Relaxed structures: TaFeSi

In TaFeSi, one Ta atom in 8 was replaced by Ti, Mo or W. All runs used one cell of 24 atoms, in which the atoms and the lattice relaxed.

TaFeSi (Pnma), relaxed in HSE06:
{"group": "Pnma", "cell": {"a": 6.142, "b": 3.753, "c": 6.817}, "sites": [["Fe", "4c", 0.1424, 0.25, 0.5699], ["Si", "4c", 0.2224, 0.75, 0.3945], ["Ta", "4c", 0.0057, 0.25, 0.1983]]}

Ti substituting for Ta in TaFeSi (Pnma), 1 in 8, relaxed in r2SCAN:
24
Lattice="-6.1364 3.7378 -0.0011 6.1364 3.7378 0.0011 -0.0013 -3.7378 -6.8728" pbc="T T T"
Fe -2.168 0.934 -6.398
Fe 3.978 0.934 -6.415
Si -4.434 0.934 -6.103
Si 1.718 0.934 -6.132
Ta -0.069 -0.907 -5.562
Ta -0.069 2.775 -5.562
Ta -3.13 2.822 -4.765
Ta 3.006 2.785 -4.764
Si -1.374 0.934 -4.159
Si 4.801 0.934 -4.209
Fe 0.9 0.934 -3.901
Fe 0.921 4.672 -3.889
Fe -0.903 -0.941 -2.981
Fe -0.903 2.81 -2.981
Si -4.771 2.795 -2.671
Si 1.366 2.811 -2.67
Ti -3.027 0.934 -2.069
Ta 3.137 0.934 -2.123
Ta 0.063 0.934 -1.327
Ta 0.057 4.672 -1.312
Si -1.721 2.8 -0.775
Si 4.415 2.807 -0.774
Fe -3.973 2.812 -0.467
Fe 2.164 2.795 -0.466

Ti substituting for Ta in TaFeSi (Pnma), 1 in 8, relaxed in PBEsol:
24
Lattice="-6.1031 3.7189 0.0006 6.1031 3.7189 -0.0006 0.0006 -3.7189 -6.8784" pbc="T T T"
Fe -2.143 0.93 -6.417
Fe 3.971 0.93 -6.433
Si -4.41 0.93 -6.089
Si 1.715 0.93 -6.121
Ta -0.083 -0.897 -5.583
Ta -0.083 2.757 -5.583
Ta -3.127 2.803 -4.746
Ta 2.976 2.775 -4.746
Si -1.369 0.93 -4.173
Si 4.775 0.93 -4.233
Fe 0.905 0.93 -3.895
Fe 0.925 4.649 -3.885
Fe -0.903 -0.938 -2.991
Fe -0.903 2.798 -2.991
Si -4.741 2.78 -2.655
Si 1.362 2.799 -2.655
Ti -2.994 0.93 -2.095
Ta 3.137 0.93 -2.146
Ta 0.076 0.93 -1.313
Ta 0.071 4.649 -1.299
Si -1.715 2.783 -0.794
Si 4.389 2.795 -0.794
Fe -3.963 2.8 -0.452
Fe 2.14 2.779 -0.453

Ti substituting for Ta in TaFeSi (Pnma), 1 in 8, relaxed in HSE06:
24
Lattice="-6.1245 3.7647 0.0004 6.1245 3.7647 -0.0004 0.0004 -3.7647 -6.7978" pbc="T T T"
Fe -2.195 0.941 -6.305
Fe 3.943 0.941 -6.333
Si -4.437 0.941 -6.075
Si 1.699 0.941 -6.1
Ta -0.035 -0.922 -5.46
Ta -0.035 2.804 -5.46
Ta -3.087 2.849 -4.774
Ta 3.038 2.798 -4.774
Si -1.372 0.941 -4.083
Si 4.787 0.941 -4.119
Fe 0.883 0.941 -3.868
Fe 0.9 4.706 -3.854
Fe -0.881 -0.942 -2.936
Fe -0.881 2.824 -2.936
Si -4.756 2.812 -2.676
Si 1.368 2.835 -2.676
Ti -3.055 0.941 -1.984
Ta 3.094 0.941 -2.046
Ta 0.032 0.941 -1.352
Ta 0.026 4.706 -1.329
Si -1.707 2.822 -0.732
Si 4.418 2.825 -0.732
Fe -3.934 2.827 -0.485
Fe 2.19 2.82 -0.485

Mo substituting for Ta in TaFeSi (Pnma), 1 in 8, relaxed in r2SCAN:
24
Lattice="-6.1288 3.7161 0.0073 6.1288 3.7161 -0.0073 0.0082 -3.7161 -6.8872" pbc="T T T"
Fe 3.964 0.929 -6.452
Fe -2.133 0.929 -6.426
Si -4.409 0.929 -6.153
Si 1.728 0.929 -6.07
Ta -0.07 -0.938 -5.571
Ta -0.07 2.796 -5.571
Ta -3.131 2.728 -4.733
Ta 2.998 2.846 -4.74
Si -1.323 0.929 -4.168
Si 4.744 0.929 -4.231
Fe 0.877 4.645 -3.961
Fe 0.94 0.929 -3.864
Fe -0.885 -0.945 -2.979
Fe -0.885 2.803 -2.979
Si -4.752 2.74 -2.657
Si 1.377 2.835 -2.664
Mo -2.976 0.929 -2.208
Ta 3.129 0.929 -2.126
Ta 0.06 0.929 -1.342
Ta 0.088 4.645 -1.296
Si -1.735 2.766 -0.789
Si 4.394 2.808 -0.796
Fe -3.98 2.772 -0.432
Fe 2.149 2.802 -0.439

Mo substituting for Ta in TaFeSi (Pnma), 1 in 8, relaxed in PBEsol:
24
Lattice="-6.1004 3.6981 0.0084 6.1004 3.6981 -0.0084 0.0094 -3.6981 -6.8924" pbc="T T T"
Fe 3.951 0.925 -6.467
Fe -2.114 0.925 -6.435
Si -4.394 0.925 -6.152
Si 1.718 0.925 -6.053
Ta -0.086 -0.934 -5.596
Ta -0.086 2.783 -5.596
Ta -3.132 2.709 -4.721
Ta 2.969 2.839 -4.73
Si 4.72 0.925 -4.255
Si -1.312 0.925 -4.18
Fe 0.949 0.925 -3.854
Fe 0.883 4.623 -3.95
Fe -0.888 -0.945 -2.992
Fe -0.888 2.794 -2.992
Si 1.372 2.819 -2.651
Si -4.729 2.728 -2.643
Mo -2.951 0.925 -2.213
Ta 3.131 0.925 -2.142
Ta 0.067 0.925 -1.329
Ta 0.108 4.623 -1.275
Si -1.723 2.755 -0.805
Si 4.377 2.792 -0.814
Fe -3.965 2.752 -0.428
Fe 2.135 2.795 -0.436

Mo substituting for Ta in TaFeSi (Pnma), 1 in 8, relaxed in HSE06:
24
Lattice="-6.1055 3.7428 0.006 6.1055 3.7428 -0.006 0.0068 -3.7428 -6.8191" pbc="T T T"
Fe -2.126 0.936 -6.368
Fe 3.955 0.936 -6.406
Si -4.37 0.936 -6.094
Si 1.73 0.936 -6.057
Ta -0.033 -0.937 -5.453
Ta -0.033 2.808 -5.453
Ta -3.088 2.77 -4.702
Ta 3.018 2.844 -4.708
Si 4.714 0.936 -4.151
Si -1.342 0.936 -4.111
Fe 0.851 4.678 -3.95
Fe 0.902 0.936 -3.849
Fe -0.857 -0.94 -2.93
Fe -0.857 2.812 -2.93
Si 1.386 2.862 -2.656
Si -4.72 2.752 -2.65
Mo -2.978 0.936 -2.206
Ta 3.094 0.936 -2.1
Ta 0.037 0.936 -1.379
Ta 0.041 4.678 -1.337
Si -1.746 2.784 -0.757
Si 4.36 2.83 -0.763
Fe -3.982 2.803 -0.407
Fe 2.123 2.811 -0.413

W substituting for Ta in TaFeSi (Pnma), 1 in 8, relaxed in r2SCAN:
24
Lattice="-6.1314 3.711 0.0068 6.1314 3.711 -0.0068 0.0077 -3.711 -6.8858" pbc="T T T"
Fe 3.965 0.928 -6.452
Fe -2.139 0.928 -6.428
Si -4.412 0.928 -6.156
Si 1.728 0.928 -6.062
Ta -0.071 -0.942 -5.574
Ta -0.071 2.798 -5.574
Ta -3.135 2.721 -4.727
Ta 2.997 2.846 -4.734
Si -1.321 0.928 -4.18
Si 4.746 0.928 -4.23
Fe 0.936 0.928 -3.865
Fe 0.88 4.639 -3.948
Fe -0.891 -0.939 -2.977
Fe -0.891 2.795 -2.977
Si -4.759 2.743 -2.657
Si 1.372 2.824 -2.664
W -2.977 0.928 -2.198
Ta 3.13 0.928 -2.126
Ta 0.059 0.928 -1.335
Ta 0.091 4.639 -1.292
Si -1.73 2.766 -0.786
Si 4.401 2.801 -0.793
Fe -3.974 2.762 -0.442
Fe 2.158 2.805 -0.449

W substituting for Ta in TaFeSi (Pnma), 1 in 8, relaxed in PBEsol:
24
Lattice="-6.1036 3.6952 0.0074 6.1036 3.6952 -0.0074 0.0083 -3.6952 -6.8908" pbc="T T T"
Fe 3.952 0.924 -6.466
Fe -2.121 0.924 -6.438
Si -4.395 0.924 -6.153
Si 1.718 0.924 -6.047
Ta -0.085 -0.94 -5.598
Ta -0.085 2.788 -5.598
Ta -3.135 2.705 -4.717
Ta 2.969 2.838 -4.724
Si 4.722 0.924 -4.25
Si -1.311 0.924 -4.196
Fe 0.943 0.924 -3.857
Fe 0.886 4.619 -3.937
Fe -0.896 -0.938 -2.99
Fe -0.896 2.785 -2.99
Si 1.366 2.809 -2.652
Si -4.738 2.734 -2.645
W -2.951 0.924 -2.207
Ta 3.131 0.924 -2.142
Ta 0.066 0.924 -1.321
Ta 0.11 4.619 -1.273
Si -1.719 2.757 -0.801
Si 4.385 2.785 -0.808
Fe -3.961 2.745 -0.437
Fe 2.143 2.798 -0.444

W substituting for Ta in TaFeSi (Pnma), 1 in 8, relaxed in HSE06:
24
Lattice="-6.1085 3.739 0.0065 6.1085 3.739 -0.0065 0.0074 -3.739 -6.8176" pbc="T T T"
Fe -2.123 0.935 -6.377
Fe 3.961 0.935 -6.41
Si -4.367 0.935 -6.094
Si 1.737 0.935 -6.046
Ta -0.031 -0.94 -5.455
Ta -0.031 2.81 -5.455
Ta -3.092 2.766 -4.687
Ta 3.017 2.843 -4.693
Si 4.718 0.935 -4.155
Si -1.338 0.935 -4.125
Fe 0.898 0.935 -3.854
Fe 0.854 4.674 -3.941
Fe -0.861 -0.937 -2.927
Fe -0.861 2.806 -2.927
Si 1.381 2.849 -2.655
Si -4.728 2.759 -2.648
W -2.982 0.935 -2.201
Ta 3.097 0.935 -2.111
Ta 0.034 0.935 -1.375
Ta 0.044 4.674 -1.338
Si -1.745 2.786 -0.754
Si 4.363 2.822 -0.761
Fe -3.983 2.795 -0.408
Fe 2.126 2.813 -0.414
